Relaxed structures: WMoSSe3

One point defect at a time was put into WMoSSe3: Se vacancy (site 2 of 3); Mo vacancy; Mo-on-W antisite. The perfect cell has 24 atoms. Its lattice was held, and the atoms relaxed.

A neutral Se vacancy (site 2 of 3) in WMoSSe3 (P3m1), 24-atom cell, relaxed in PBE+D3(BJ) (VASP):
{"group": "P3m1", "cell": {"a": 6.493, "c": 12.581}, "sites": [["Mo", "1a", 0, 0, 0.7421], ["Mo", "3d", 0, 0.5, 0.7416], ["S", "1c", "2/3", "1/3", 0.621], ["S", "3d", 0.1663, 0.3325, 0.6211], ["Se", "1a", 0, 0, 0.1125], ["Se", "1c", "2/3", "1/3", 0.8769], ["Se", "3d", 0.0062, 0.5031, 0.1214], ["Se", "3d", 0.1669, 0.3339, 0.8769], ["Se", "3d", 0.5001, 0.0003, 0.3878], ["W", "1c", "2/3", "1/3", 0.2541], ["W", "3d", 0.1581, 0.3162, 0.2532]]}

A neutral Mo vacancy in WMoSSe3 (P3m1), 24-atom cell, spin-polarized, relaxed in PBE+D3(BJ) (VASP):
{"group": "P3m1", "cell": {"a": 6.493, "c": 12.581}, "sites": [["Mo", "3d", 0.3398, 0.1699, 0.7344], ["S", "1a", 0, 0, 0.617], ["S", "3d", 0.0118, 0.5059, 0.6269], ["Se", "1a", 0, 0, 0.8687], ["Se", "1b", "1/3", "2/3", 0.119], ["Se", "1b", "1/3", "2/3", 0.3894], ["Se", "3d", 0.3322, 0.1661, 0.1196], ["Se", "3d", 0.3345, 0.1673, 0.39], ["Se", "3d", 0.5041, 0.0081, 0.8773], ["W", "1a", 0, 0, 0.2555], ["W", "3d", 0.0002, 0.5001, 0.2545]]}

A neutral Mo-on-W antisite in WMoSSe3 (P3m1), 24-atom cell, relaxed in PBE+D3(BJ) (VASP):
{"group": "P3m1", "cell": {"a": 6.493, "c": 12.581}, "sites": [["Mo", "1a", 0, 0, 0.7426], ["Mo", "1c", "2/3", "1/3", 0.2524], ["Mo", "3d", 0.5, 0, 0.7426], ["S", "1c", "2/3", "1/3", 0.6219], ["S", "3d", 0.1667, 0.3334, 0.6219], ["Se", "1a", 0, 0, 0.1179], ["Se", "1a", 0, 0, 0.3873], ["Se", "1c", "2/3", "1/3", 0.8777], ["Se", "3d", 0.1667, 0.3334, 0.8777], ["Se", "3d", 0.5003, 0.0005, 0.1177], ["Se", "3d", 0.5003, 0.0006, 0.3875], ["W", "3d", 0.1672, 0.3343, 0.2525]]}
